Y4Pt4Sn3Ge (P-43m)

This crystal was derived from ThPtSn (F-43m) by replacing Th by Y, then replacing 25% of the Sn by Ge in an ordered pattern.

The geometry is from r2SCAN (our DFT code, 500 eV cutoff) under symmetry constraints. Single-point runs followed with LDA (VASP). Values from PBEsol (our DFT code) and the machine-learned potential MACE-MPA-0 follow a separate relaxation.

Computing times, on virtual CPUs of a shared Intel Xeon (Granite Rapids) server
Method | k-points | One run
r2SCAN (our DFT code) | 5×5×5 | 2.3 min on 1 CPU
r2SCAN (VASP) | 5×5×5 | not given
PBEsol (our DFT code) | 5×5×5 | 75 s on 1 CPU
LDA (VASP) | 5×5×5 | not given
MACE-MPA-0 | n/a | under 1 s on 1 CPU
One run is the wall time to compute the 12-atom cell from scratch, at fixed geometry with those k-points, plus any analysis of its bands, orbitals and charges, which differs between methods.

A machine-learned potential finds that this structure, once disturbed, distorts and gains at least 10 meV per atom. The density of states is a broadened average over interpolated bands, and can be 20% or more from the value at the Fermi level itself.

The crystal is cubic (P-43m). Its primitive cell in JSON:
{"lattice_angstrom": [[6.571, 0.0, 0.0], [0.0, -6.571, 0.0], [0.0, 0.0, -6.571]], "species": ["Ge", "Sn", "Sn", "Sn", "Pt", "Pt", "Pt", "Pt", "Y", "Y", "Y", "Y"], "fractional": [[0.5, 0.5, 0.5], [0.5, 0.0, 0.0], [0.0, 0.5, 0.0], [0.0, 0.0, 0.5], [0.7469, 0.2531, 0.2531], [0.7469, 0.7469, 0.7469], [0.2531, 0.2531, 0.7469], [0.2531, 0.7469, 0.2531], [0.0, 0.0, 0.0], [0.0, 0.5, 0.5], [0.5, 0.0, 0.5], [0.5, 0.5, 0.0]]}

Formation energy (eV/atom): r2SCAN gives −1.098, PBEsol gives −1.006, MACE-MPA-0 gives −1.000
Volume per atom (Å³): r2SCAN gives 23.64, PBEsol gives 23.09, MACE-MPA-0 gives 24.47
Bulk modulus (GPa): MACE-MPA-0 gives 62
Density of states within 0.4 eV of E_F (states/eV per atom): r2SCAN gives 0.86, PBEsol gives 0.93, LDA gives 0.94

It has no band gap in r2SCAN.

At 0 K, PBEsol finds it unstable against strain.